Relaxed structures: Cs2SrCdAs2

In Cs2SrCdAs2, a fraction x of the Sr atoms was replaced by Ba. Every composition used one cell of 12 atoms with 2 of these sites, and the atoms and the lattice relaxed.

Cs2SrCdAs2 (P-4m2), relaxed in r2SCAN (VASP):
{"group": "P-4m2", "cell": {"a": 5.018, "c": 8.592}, "sites": [["As", "2g", 0, 0.5, 0.191], ["Cd", "1b", 0.5, 0.5, 0], ["Cs", "2g", 0, 0.5, 0.6385], ["Sr", "1a", 0, 0, 0]]}

Cs2SrCdAs2 (P-4m2), relaxed in PBEsol (VASP):
{"group": "P-4m2", "cell": {"a": 4.946, "c": 8.45}, "sites": [["As", "2g", 0, 0.5, 0.194], ["Cd", "1b", 0.5, 0.5, 0], ["Cs", "2g", 0, 0.5, 0.6395], ["Sr", "1a", 0, 0, 0]]}

Cs2SrCdAs2 (P-4m2), relaxed in PBEsol+D3 (GPAW):
{"group": "P-4m2", "cell": {"a": 4.918, "c": 8.294}, "sites": [["As", "2g", 0, 0.5, 0.1949], ["Cd", "1b", 0.5, 0.5, 0], ["Cs", "2g", 0, 0.5, 0.6349], ["Sr", "1a", 0, 0, 0]]}

Cs2SrCdAs2 (P-4m2), relaxed in rMS-RPBEl (VASP):
{"group": "P-4m2", "cell": {"a": 5.079, "c": 8.954}, "sites": [["As", "2g", 0, 0.5, 0.1853], ["Cd", "1b", 0.5, 0.5, 0], ["Cs", "2g", 0, 0.5, 0.6482], ["Sr", "1a", 0, 0, 0]]}

Cs2SrCdAs2 (P-4m2), relaxed in B3LYP (VASP):
{"group": "P-4m2", "cell": {"a": 5.093, "c": 8.882}, "sites": [["As", "2g", 0, 0.5, 0.1881], ["Cd", "1b", 0.5, 0.5, 0], ["Cs", "2g", 0, 0.5, 0.6421], ["Sr", "1a", 0, 0, 0]]}

Cs4BaSrCd2As4 (I-42m), relaxed in PBEsol (VASP):
{"group": "I-42m", "cell": {"a": 7.115, "c": 16.804}, "sites": [["As", "8i", 0.244, 0.244, 0.4011], ["Ba", "2a", 0, 0, 0], ["Cd", "4c", 0, 0.5, 0], ["Cs", "8i", 0.2494, 0.2494, 0.1798], ["Sr", "2b", 0, 0, 0.5]]}

Cs4BaSrCd2As4 (I-42m), relaxed in PBEsol+D3 (GPAW):
{"group": "I-42m", "cell": {"a": 7.085, "c": 16.54}, "sites": [["As", "8i", 0.2435, 0.2435, 0.4006], ["Ba", "2a", 0, 0, 0], ["Cd", "4c", 0, 0.5, 0], ["Cs", "8i", 0.2485, 0.2485, 0.1814], ["Sr", "2b", 0, 0, 0.5]]}

Cs4BaSrCd2As4 (I-42m), relaxed in rMS-RPBEl (VASP):
{"group": "I-42m", "cell": {"a": 7.308, "c": 17.74}, "sites": [["As", "8i", 0.2446, 0.2446, 0.4052], ["Ba", "2a", 0, 0, 0], ["Cd", "4c", 0, 0.5, 0], ["Cs", "8i", 0.2489, 0.2489, 0.6769], ["Sr", "2b", 0, 0, 0.5]]}

Cs4BaSrCd2As4 (I-42m), relaxed in HSE06 (VASP):
{"group": "I-42m", "cell": {"a": 7.229, "c": 17.129}, "sites": [["As", "8i", 0.244, 0.244, 0.4032], ["Ba", "2a", 0, 0, 0], ["Cd", "4c", 0, 0.5, 0], ["Cs", "8i", 0.2492, 0.2492, 0.6799], ["Sr", "2b", 0, 0, 0.5]]}

Cs4BaSrCd2As4 (I-42m), relaxed in B3LYP (VASP):
{"group": "I-42m", "cell": {"a": 7.34, "c": 17.656}, "sites": [["As", "8i", 0.2435, 0.2435, 0.4037], ["Ba", "2a", 0, 0, 0], ["Cd", "4c", 0, 0.5, 0], ["Cs", "8i", 0.2478, 0.2478, 0.6798], ["Sr", "2b", 0, 0, 0.5]]}

Cs2BaCdAs2 (P-4m2), relaxed in r2SCAN (VASP):
{"group": "P-4m2", "cell": {"a": 5.191, "c": 8.533}, "sites": [["As", "2g", 0, 0.5, 0.1999], ["Ba", "1a", 0, 0, 0], ["Cd", "1b", 0.5, 0.5, 0], ["Cs", "2g", 0, 0.5, 0.6402]]}

Cs2BaCdAs2 (P-4m2), relaxed in PBEsol (VASP):
{"group": "P-4m2", "cell": {"a": 5.108, "c": 8.38}, "sites": [["As", "2g", 0, 0.5, 0.2023], ["Ba", "1a", 0, 0, 0], ["Cd", "1b", 0.5, 0.5, 0], ["Cs", "2g", 0, 0.5, 0.6414]]}

Cs2BaCdAs2 (P-4m2), relaxed in PBEsol+D3 (GPAW):
{"group": "P-4m2", "cell": {"a": 5.092, "c": 8.269}, "sites": [["As", "2g", 0, 0.5, 0.2033], ["Ba", "1a", 0, 0, 0], ["Cd", "1b", 0.5, 0.5, 0], ["Cs", "2g", 0, 0.5, 0.6394]]}

Cs2BaCdAs2 (P-4m2), relaxed in B3LYP (VASP):
{"group": "P-4m2", "cell": {"a": 5.28, "c": 8.818}, "sites": [["As", "2g", 0, 0.5, 0.1977], ["Ba", "1a", 0, 0, 0], ["Cd", "1b", 0.5, 0.5, 0], ["Cs", "2g", 0, 0.5, 0.6393]]}
